Relaxed structures: CsPbBr3

In CsPbBr3, every Br atom was replaced by F, Cl or I. Each began in the structure of CsPbBr3, and the atoms and the lattice relaxed within its symmetry.

CsPbCl3 (Pm-3m), unstable to distortion according to a learned potential, relaxed in PBE (Quantum ESPRESSO):
{"group": "Pm-3m", "cell": {"a": 5.741}, "sites": [["Cl", "3c", 0, 0.5, 0.5], ["Cs", "1a", 0, 0, 0], ["Pb", "1b", 0.5, 0.5, 0.5]]}
